Relaxed structures: ScVSiGe

In ScVSiGe, every V atom was replaced by Nb, Ta or W. Each began in the structure of ScVSiGe, and the atoms and the lattice relaxed within its symmetry.

ScNbSiGe (Pmc21), held on the lattice of ScVSiGe, relaxed in PBEsol (GPAW):
{"group": "Pmc2_1", "cell": {"a": 3.694, "b": 5.066, "c": 6.667}, "sites": [["Ge", "2b", 0.5, 0.1044, 0.9552], ["Nb", "2a", 0, 0.1253, 0.6758], ["Sc", "2b", 0.5, 0.3787, 0.324], ["Si", "2a", 0, 0.3983, 0.0451]]}
